Relaxed structures: SiC

In SiC, one C atom in 24 (site 1 of 3) was replaced by F, S or Cl. All runs used one cell of 48 atoms, in which the atoms and the lattice relaxed.

SiC (P63mc), relaxed in r2SCAN+D3(BJ)-ATM (our DFT code):
{"group": "P6_3mc", "cell": {"a": 3.071, "c": 15.07}, "sites": [["C", "2a", 0, 0, 0.1256], ["C", "2b", "1/3", "2/3", 0.292], ["C", "2b", "1/3", "2/3", 0.9585], ["Si", "2a", 0, 0, 0.0003], ["Si", "2b", "1/3", "2/3", 0.167], ["Si", "2b", "1/3", "2/3", 0.8335]]}

F substituting for C (site 1 of 3) in SiC (P63mc), 1 in 24, spin-polarized, relaxed in r2SCAN (our DFT code) (doubtful: the cell, or its vacuum, may be too small for this result):
{"group": "P3m1", "cell": {"a": 6.185, "c": 15.22}, "sites": [["C", "1a", 0, 0, 0.8741], ["C", "1b", "1/3", "2/3", 0.2078], ["C", "1b", "1/3", "2/3", 0.5434], ["C", "1c", "2/3", "1/3", 0.0382], ["C", "1c", "2/3", "1/3", 0.7092], ["C", "3d", 0.0004, 0.5002, 0.8738], ["C", "3d", 0.0103, 0.5051, 0.3778], ["C", "3d", 0.1667, 0.3335, 0.7086], ["C", "3d", 0.167, 0.3339, 0.0403], ["C", "3d", 0.3313, 0.1656, 0.2032], ["C", "3d", 0.3354, 0.1677, 0.5433], ["F", "1a", 0, 0, 0.4018], ["Si", "1a", 0, 0, 0.5143], ["Si", "1a", 0, 0, 0.9984], ["Si", "1b", "1/3", "2/3", 0.3324], ["Si", "1b", "1/3", "2/3", 0.6683], ["Si", "1c", "2/3", "1/3", 0.1607], ["Si", "1c", "2/3", "1/3", 0.8331], ["Si", "3d", 0.0003, 0.5001, 0.9979], ["Si", "3d", 0.0005, 0.5002, 0.5027], ["Si", "3d", 0.1668, 0.3335, 0.8327], ["Si", "3d", 0.1676, 0.3352, 0.1638], ["Si", "3d", 0.3336, 0.1668, 0.6686], ["Si", "3d", 0.4096, 0.2048, 0.3218]]}

F substituting for C (site 1 of 3) in SiC (P63mc), 1 in 24, spin-polarized, relaxed in PBEsol (our DFT code) (doubtful: the cell, or its vacuum, may be too small for this result):
{"group": "P3m1", "cell": {"a": 6.184, "c": 15.212}, "sites": [["C", "1a", 0, 0, 0.8741], ["C", "1b", "1/3", "2/3", 0.2079], ["C", "1b", "1/3", "2/3", 0.5435], ["C", "1c", "2/3", "1/3", 0.038], ["C", "1c", "2/3", "1/3", 0.709], ["C", "3d", 0.0005, 0.5002, 0.8737], ["C", "3d", 0.01, 0.505, 0.378], ["C", "3d", 0.1667, 0.3334, 0.7085], ["C", "3d", 0.1669, 0.3339, 0.0403], ["C", "3d", 0.3315, 0.1658, 0.2034], ["C", "3d", 0.3355, 0.1677, 0.5431], ["F", "1a", 0, 0, 0.3997], ["Si", "1a", 0, 0, 0.5142], ["Si", "1a", 0, 0, 0.9985], ["Si", "1b", "1/3", "2/3", 0.3324], ["Si", "1b", "1/3", "2/3", 0.6684], ["Si", "1c", "2/3", "1/3", 0.1607], ["Si", "1c", "2/3", "1/3", 0.8331], ["Si", "3d", 0.0003, 0.5001, 0.9979], ["Si", "3d", 0.0009, 0.5004, 0.5028], ["Si", "3d", 0.1667, 0.3334, 0.8326], ["Si", "3d", 0.1676, 0.3353, 0.1638], ["Si", "3d", 0.3335, 0.1668, 0.6685], ["Si", "3d", 0.4062, 0.2031, 0.3224]]}

F substituting for C (site 1 of 3) in SiC (P63mc), 1 in 24, spin-polarized, relaxed in r2SCAN+D3(BJ)-ATM (our DFT code) (doubtful: the cell, or its vacuum, may be too small for this result):
{"group": "P3m1", "cell": {"a": 6.169, "c": 15.18}, "sites": [["C", "1a", 0, 0, 0.8741], ["C", "1b", "1/3", "2/3", 0.2078], ["C", "1b", "1/3", "2/3", 0.5435], ["C", "1c", "2/3", "1/3", 0.0383], ["C", "1c", "2/3", "1/3", 0.7091], ["C", "3d", 0.0004, 0.5002, 0.8738], ["C", "3d", 0.0103, 0.5052, 0.3778], ["C", "3d", 0.1667, 0.3335, 0.7086], ["C", "3d", 0.167, 0.3339, 0.0403], ["C", "3d", 0.3311, 0.1655, 0.2032], ["C", "3d", 0.3353, 0.1677, 0.5432], ["F", "1a", 0, 0, 0.4012], ["Si", "1a", 0, 0, 0.5141], ["Si", "1a", 0, 0, 0.9984], ["Si", "1b", "1/3", "2/3", 0.3324], ["Si", "1b", "1/3", "2/3", 0.6684], ["Si", "1c", "2/3", "1/3", 0.1609], ["Si", "1c", "2/3", "1/3", 0.8331], ["Si", "3d", 0.0002, 0.5001, 0.9979], ["Si", "3d", 0.0006, 0.5003, 0.5027], ["Si", "3d", 0.1667, 0.3335, 0.8327], ["Si", "3d", 0.1676, 0.3352, 0.1638], ["Si", "3d", 0.3335, 0.1668, 0.6685], ["Si", "3d", 0.4092, 0.2046, 0.322]]}

F substituting for C (site 1 of 3) in SiC (P63mc), 1 in 24, spin-polarized, relaxed in HSE06 (VASP) (doubtful: the cell, or its vacuum, may be too small for this result):
{"group": "P3m1", "cell": {"a": 6.171, "c": 15.18}, "sites": [["C", "1a", 0, 0, 0.8741], ["C", "1b", "1/3", "2/3", 0.2079], ["C", "1b", "1/3", "2/3", 0.5434], ["C", "1c", "2/3", "1/3", 0.0381], ["C", "1c", "2/3", "1/3", 0.709], ["C", "3d", 0.0004, 0.5002, 0.8738], ["C", "3d", 0.0102, 0.5051, 0.3778], ["C", "3d", 0.1668, 0.3335, 0.7086], ["C", "3d", 0.1669, 0.3339, 0.0403], ["C", "3d", 0.3312, 0.1656, 0.2034], ["C", "3d", 0.3355, 0.1678, 0.5432], ["F", "1a", 0, 0, 0.4009], ["Si", "1a", 0, 0, 0.5145], ["Si", "1a", 0, 0, 0.9984], ["Si", "1b", "1/3", "2/3", 0.3324], ["Si", "1b", "1/3", "2/3", 0.6684], ["Si", "1c", "2/3", "1/3", 0.1606], ["Si", "1c", "2/3", "1/3", 0.8332], ["Si", "3d", 0.0002, 0.5001, 0.998], ["Si", "3d", 0.0004, 0.5002, 0.5026], ["Si", "3d", 0.1668, 0.3336, 0.8327], ["Si", "3d", 0.1677, 0.3354, 0.1638], ["Si", "3d", 0.3333, 0.1666, 0.6685], ["Si", "3d", 0.4095, 0.2048, 0.322]]}

S substituting for C (site 1 of 3) in SiC (P63mc), 1 in 24, relaxed in r2SCAN (our DFT code) (doubtful: the cell, or its vacuum, may be too small for this result):
{"group": "P3m1", "cell": {"a": 6.199, "c": 15.234}, "sites": [["C", "1a", 0, 0, 0.8749], ["C", "1b", "1/3", "2/3", 0.2083], ["C", "1b", "1/3", "2/3", 0.5447], ["C", "1c", "2/3", "1/3", 0.0391], ["C", "1c", "2/3", "1/3", 0.7102], ["C", "3d", 0.0004, 0.5002, 0.8743], ["C", "3d", 0.0097, 0.5048, 0.3783], ["C", "3d", 0.1666, 0.3332, 0.7095], ["C", "3d", 0.1672, 0.3345, 0.0404], ["C", "3d", 0.3318, 0.1659, 0.2026], ["C", "3d", 0.3359, 0.168, 0.5447], ["S", "1a", 0, 0, 0.371], ["Si", "1a", 0, 0, 0.5127], ["Si", "1a", 0, 0, 0.9999], ["Si", "1b", "1/3", "2/3", 0.3341], ["Si", "1b", "1/3", "2/3", 0.6687], ["Si", "1c", "2/3", "1/3", 0.1639], ["Si", "1c", "2/3", "1/3", 0.8345], ["Si", "3d", 0.0025, 0.5012, 0.5016], ["Si", "3d", 0.1667, 0.3333, 0.834], ["Si", "3d", 0.1667, 0.3333, 0.1647], ["Si", "3d", 0.3347, 0.1674, 0.6694], ["Si", "3d", 0.4067, 0.2033, 0.3224], ["Si", "3d", 0.5, 0, 0.999]]}

S substituting for C (site 1 of 3) in SiC (P63mc), 1 in 24, relaxed in PBEsol (our DFT code) (doubtful: the cell, or its vacuum, may be too small for this result):
{"group": "P3m1", "cell": {"a": 6.199, "c": 15.234}, "sites": [["C", "1a", 0, 0, 0.8749], ["C", "1b", "1/3", "2/3", 0.2082], ["C", "1b", "1/3", "2/3", 0.5449], ["C", "1c", "2/3", "1/3", 0.0389], ["C", "1c", "2/3", "1/3", 0.7103], ["C", "3d", 0.0004, 0.5002, 0.8743], ["C", "3d", 0.0096, 0.5048, 0.3783], ["C", "3d", 0.1665, 0.3331, 0.7096], ["C", "3d", 0.1673, 0.3345, 0.0403], ["C", "3d", 0.3318, 0.1659, 0.2026], ["C", "3d", 0.3362, 0.1681, 0.5447], ["S", "1a", 0, 0, 0.3709], ["Si", "1a", 0, 0, 0.513], ["Si", "1a", 0, 0, 0], ["Si", "1b", "1/3", "2/3", 0.3339], ["Si", "1b", "1/3", "2/3", 0.6688], ["Si", "1c", "2/3", "1/3", 0.1637], ["Si", "1c", "2/3", "1/3", 0.8346], ["Si", "3d", 0.0001, 0.5, 0.9989], ["Si", "3d", 0.0025, 0.5013, 0.5017], ["Si", "3d", 0.1666, 0.3332, 0.8341], ["Si", "3d", 0.1668, 0.3335, 0.1646], ["Si", "3d", 0.3347, 0.1674, 0.6694], ["Si", "3d", 0.4052, 0.2026, 0.3225]]}

S substituting for C (site 1 of 3) in SiC (P63mc), 1 in 24, relaxed in r2SCAN+D3(BJ)-ATM (our DFT code) (doubtful: the cell, or its vacuum, may be too small for this result):
{"group": "P3m1", "cell": {"a": 6.184, "c": 15.196}, "sites": [["C", "1a", 0, 0, 0.8749], ["C", "1b", "1/3", "2/3", 0.2083], ["C", "1b", "1/3", "2/3", 0.5448], ["C", "1c", "2/3", "1/3", 0.0391], ["C", "1c", "2/3", "1/3", 0.7102], ["C", "3d", 0.0004, 0.5002, 0.8743], ["C", "3d", 0.0097, 0.5049, 0.3783], ["C", "3d", 0.1666, 0.3331, 0.7095], ["C", "3d", 0.1672, 0.3345, 0.0404], ["C", "3d", 0.3317, 0.1658, 0.2026], ["C", "3d", 0.336, 0.168, 0.5447], ["S", "1a", 0, 0, 0.3709], ["Si", "1a", 0, 0, 0.5127], ["Si", "1a", 0, 0, 0.9999], ["Si", "1b", "1/3", "2/3", 0.334], ["Si", "1b", "1/3", "2/3", 0.6687], ["Si", "1c", "2/3", "1/3", 0.164], ["Si", "1c", "2/3", "1/3", 0.8345], ["Si", "3d", 0.0025, 0.5012, 0.5016], ["Si", "3d", 0.1666, 0.3333, 0.834], ["Si", "3d", 0.1667, 0.3334, 0.1647], ["Si", "3d", 0.3347, 0.1674, 0.6694], ["Si", "3d", 0.4065, 0.2032, 0.3224], ["Si", "3d", 0.5, 0, 0.999]]}

S substituting for C (site 1 of 3) in SiC (P63mc), 1 in 24, relaxed in HSE06 (VASP) (doubtful: the cell, or its vacuum, may be too small for this result):
{"group": "P3m1", "cell": {"a": 6.185, "c": 15.199}, "sites": [["C", "1a", 0, 0, 0.8749], ["C", "1b", "1/3", "2/3", 0.2083], ["C", "1b", "1/3", "2/3", 0.5448], ["C", "1c", "2/3", "1/3", 0.0389], ["C", "1c", "2/3", "1/3", 0.7102], ["C", "3d", 0.0004, 0.5002, 0.8743], ["C", "3d", 0.0097, 0.5048, 0.3784], ["C", "3d", 0.1666, 0.3331, 0.7096], ["C", "3d", 0.1672, 0.3345, 0.0404], ["C", "3d", 0.3319, 0.166, 0.2026], ["C", "3d", 0.336, 0.168, 0.5447], ["S", "1a", 0, 0, 0.3709], ["Si", "1a", 0, 0, 0.5126], ["Si", "1a", 0, 0, 0.9999], ["Si", "1b", "1/3", "2/3", 0.3341], ["Si", "1b", "1/3", "2/3", 0.6687], ["Si", "1c", "2/3", "1/3", 0.1636], ["Si", "1c", "2/3", "1/3", 0.8346], ["Si", "3d", 0, 0.5, 0.999], ["Si", "3d", 0.0024, 0.5012, 0.5016], ["Si", "3d", 0.1666, 0.3333, 0.834], ["Si", "3d", 0.1667, 0.3335, 0.1647], ["Si", "3d", 0.3347, 0.1674, 0.6694], ["Si", "3d", 0.4068, 0.2034, 0.3225]]}

Cl substituting for C (site 1 of 3) in SiC (P63mc), 1 in 24, relaxed in r2SCAN (our DFT code) (doubtful: the cell, or its vacuum, may be too small for this result):
{"group": "P3m1", "cell": {"a": 6.206, "c": 15.264}, "sites": [["C", "1a", 0, 0, 0.8743], ["C", "1b", "1/3", "2/3", 0.2075], ["C", "1b", "1/3", "2/3", 0.5436], ["C", "1c", "2/3", "1/3", 0.0384], ["C", "1c", "2/3", "1/3", 0.7108], ["C", "3d", 0.0002, 0.5001, 0.8745], ["C", "3d", 0.0099, 0.5049, 0.377], ["C", "3d", 0.167, 0.3341, 0.0402], ["C", "3d", 0.1675, 0.335, 0.7095], ["C", "3d", 0.3318, 0.1659, 0.2023], ["C", "3d", 0.3412, 0.1706, 0.5443], ["Cl", "1a", 0, 0, 0.3756], ["Si", "1a", 0, 0, 0.5345], ["Si", "1a", 0, 0, 0.9986], ["Si", "1b", "1/3", "2/3", 0.3325], ["Si", "1b", "1/3", "2/3", 0.6691], ["Si", "1c", "2/3", "1/3", 0.1611], ["Si", "1c", "2/3", "1/3", 0.8342], ["Si", "3d", 0.0002, 0.5001, 0.9981], ["Si", "3d", 0.0006, 0.5003, 0.5018], ["Si", "3d", 0.1672, 0.3344, 0.1637], ["Si", "3d", 0.1673, 0.3345, 0.8333], ["Si", "3d", 0.3331, 0.1665, 0.6699], ["Si", "3d", 0.4142, 0.2071, 0.3204]]}

Cl substituting for C (site 1 of 3) in SiC (P63mc), 1 in 24, relaxed in PBEsol (our DFT code) (doubtful: the cell, or its vacuum, may be too small for this result):
{"group": "P3m1", "cell": {"a": 6.206, "c": 15.259}, "sites": [["C", "1a", 0, 0, 0.8742], ["C", "1b", "1/3", "2/3", 0.2074], ["C", "1b", "1/3", "2/3", 0.5437], ["C", "1c", "2/3", "1/3", 0.0382], ["C", "1c", "2/3", "1/3", 0.7108], ["C", "3d", 0.0003, 0.5001, 0.8743], ["C", "3d", 0.0099, 0.505, 0.3772], ["C", "3d", 0.167, 0.3341, 0.0401], ["C", "3d", 0.1673, 0.3347, 0.7093], ["C", "3d", 0.3317, 0.1658, 0.2023], ["C", "3d", 0.3412, 0.1706, 0.5444], ["Cl", "1a", 0, 0, 0.3765], ["Si", "1a", 0, 0, 0.5338], ["Si", "1a", 0, 0, 0.9985], ["Si", "1b", "1/3", "2/3", 0.3325], ["Si", "1b", "1/3", "2/3", 0.669], ["Si", "1c", "2/3", "1/3", 0.1611], ["Si", "1c", "2/3", "1/3", 0.8343], ["Si", "3d", 0.0003, 0.5002, 0.998], ["Si", "3d", 0.0008, 0.5004, 0.5019], ["Si", "3d", 0.1672, 0.3344, 0.8332], ["Si", "3d", 0.1673, 0.3345, 0.1636], ["Si", "3d", 0.3336, 0.1668, 0.6699], ["Si", "3d", 0.4128, 0.2064, 0.3206]]}

Cl substituting for C (site 1 of 3) in SiC (P63mc), 1 in 24, relaxed in r2SCAN+D3(BJ)-ATM (our DFT code) (doubtful: the cell, or its vacuum, may be too small for this result):
{"group": "P3m1", "cell": {"a": 6.19, "c": 15.225}, "sites": [["C", "1a", 0, 0, 0.8743], ["C", "1b", "1/3", "2/3", 0.2075], ["C", "1b", "1/3", "2/3", 0.5436], ["C", "1c", "2/3", "1/3", 0.0384], ["C", "1c", "2/3", "1/3", 0.7107], ["C", "3d", 0.0002, 0.5001, 0.8744], ["C", "3d", 0.01, 0.505, 0.3771], ["C", "3d", 0.167, 0.3341, 0.0402], ["C", "3d", 0.1675, 0.335, 0.7095], ["C", "3d", 0.3316, 0.1658, 0.2023], ["C", "3d", 0.3412, 0.1706, 0.5443], ["Cl", "1a", 0, 0, 0.3756], ["Si", "1a", 0, 0, 0.5344], ["Si", "1a", 0, 0, 0.9986], ["Si", "1b", "1/3", "2/3", 0.3325], ["Si", "1b", "1/3", "2/3", 0.6691], ["Si", "1c", "2/3", "1/3", 0.1613], ["Si", "1c", "2/3", "1/3", 0.8341], ["Si", "3d", 0.0002, 0.5001, 0.9981], ["Si", "3d", 0.0007, 0.5003, 0.5018], ["Si", "3d", 0.1672, 0.3344, 0.1637], ["Si", "3d", 0.1673, 0.3345, 0.8333], ["Si", "3d", 0.3331, 0.1665, 0.6698], ["Si", "3d", 0.4139, 0.207, 0.3204]]}
